CrHf4NbN6 (P-3m1)

CrHf4NbN6 was modelled from CrTi4NbN6 (P-3m1; itself made from TiN by substitution) by replacing Ti by Hf.

The geometry is from PBEsol (GPAW, 850 eV cutoff) under symmetry constraints. Values from the machine-learned potential PET-OMat-S follow a separate relaxation.

Computing times, on virtual CPUs of a shared Intel Xeon server
Method | k-points | One run
PBEsol (GPAW) | 12×12×2 | 4.4 min on 8 CPUs
LAK (VASP) | 12×12×2 | not given
HSEsol (VASP) | 7×7×1 | not given
PET-OMat-S | n/a | under 1 s on 1 CPU
One run is the wall time to compute the 12-atom cell from scratch, at fixed geometry with those k-points, plus any analysis of its bands, orbitals and charges, which differs between methods.

The density of states is a broadened average over interpolated bands, and can be 20% or more from the value at the Fermi level itself. The spins were started parallel, and another order may lie lower.

Property | PBEsol | PET-OMat-S
Formation energy (eV/atom) | n/a | −1.448
Spin moment per atom (μB) | 0.15 | n/a
Volume per atom (Å³) | 10.76 | 11.04
Bulk modulus (GPa) | n/a | 253
Density of states within 0.4 eV of E_F (states/eV per atom) | 0.32 | n/a

It has no band gap in PBEsol, and the states at the Fermi level are mainly Hf d, Nb d and Cr d.

At 0 K, PET-OMat-S finds it unstable, with imaginary vibration in a supercell of 48 atoms (down to 133i cm⁻¹).

data_CrHf4NbN6
_symmetry_space_group_name_H-M 'P-3m1'
_symmetry_Int_Tables_number 164
_cell_length_a 3.15
_cell_length_b 3.15
_cell_length_c 15.029
_cell_angle_alpha 90
_cell_angle_beta 90
_cell_angle_gamma 120
loop_
_atom_site_label
_atom_site_fract_x
_atom_site_fract_y
_atom_site_fract_z
N1 0.6667 0.3333 0.0848
N2 0 0 0.2581
N3 0.3333 0.6667 0.4294
Hf1 0.3333 0.6667 0.1689
Hf2 0.6667 0.3333 0.3463
Cr1 0 0 0.5
Nb1 0 0 0